Relaxed structures: BaMg2O3

Hydrostatic pressure was applied to BaMg2O3. The atoms and the lattice relaxed at each pressure.

BaMg2O3 (Immm), relaxed in r2SCAN+D3(BJ):
{"group": "Immm", "cell": {"a": 3.577, "b": 4.158, "c": 10.528}, "sites": [["Ba", "2a", 0, 0, 0], ["Mg", "4i", 0, 0, 0.3089], ["O", "2c", 0, 0, 0.5], ["O", "4j", 0, 0.5, 0.2839]]}

BaMg2O3 (Immm), at 4 GPa, relaxed in PBEsol:
{"group": "Immm", "cell": {"a": 3.508, "b": 4.14, "c": 10.475}, "sites": [["Ba", "2a", 0, 0, 0], ["Mg", "4i", 0, 0, 0.3094], ["O", "2c", 0, 0, 0.5], ["O", "4j", 0, 0.5, 0.2877]]}

BaMg2O3 (Immm), at 4 GPa, relaxed in r2SCAN+D3(BJ):
{"group": "Immm", "cell": {"a": 3.541, "b": 4.121, "c": 10.404}, "sites": [["Ba", "2a", 0, 0, 0], ["Mg", "4i", 0, 0, 0.3089], ["O", "2c", 0, 0, 0.5], ["O", "4j", 0, 0.5, 0.2843]]}

BaMg2O3 (Immm), at 8 GPa, relaxed in PBEsol:
{"group": "Immm", "cell": {"a": 3.474, "b": 4.105, "c": 10.366}, "sites": [["Ba", "2a", 0, 0, 0], ["Mg", "4i", 0, 0, 0.3094], ["O", "2c", 0, 0, 0.5], ["O", "4j", 0, 0.5, 0.2881]]}

BaMg2O3 (Immm), at 8 GPa, relaxed in r2SCAN+D3(BJ):
{"group": "Immm", "cell": {"a": 3.51, "b": 4.086, "c": 10.295}, "sites": [["Ba", "2a", 0, 0, 0], ["Mg", "4i", 0, 0, 0.3088], ["O", "2c", 0, 0, 0.5], ["O", "4j", 0, 0.5, 0.2845]]}

BaMg2O3 (Immm), at 12 GPa, relaxed in r2SCAN:
{"group": "Immm", "cell": {"a": 3.495, "b": 4.069, "c": 10.239}, "sites": [["Ba", "2a", 0, 0, 0], ["Mg", "4i", 0, 0, 0.3088], ["O", "2c", 0, 0, 0.5], ["O", "4j", 0, 0.5, 0.2846]]}

BaMg2O3 (Immm), at 12 GPa, relaxed in PBEsol:
{"group": "Immm", "cell": {"a": 3.444, "b": 4.073, "c": 10.27}, "sites": [["Ba", "2a", 0, 0, 0], ["Mg", "4i", 0, 0, 0.3093], ["O", "2c", 0, 0, 0.5], ["O", "4j", 0, 0.5, 0.2884]]}

BaMg2O3 (Immm), at 12 GPa, relaxed in r2SCAN+D3(BJ):
{"group": "Immm", "cell": {"a": 3.484, "b": 4.055, "c": 10.198}, "sites": [["Ba", "2a", 0, 0, 0], ["Mg", "4i", 0, 0, 0.3087], ["O", "2c", 0, 0, 0.5], ["O", "4j", 0, 0.5, 0.2847]]}
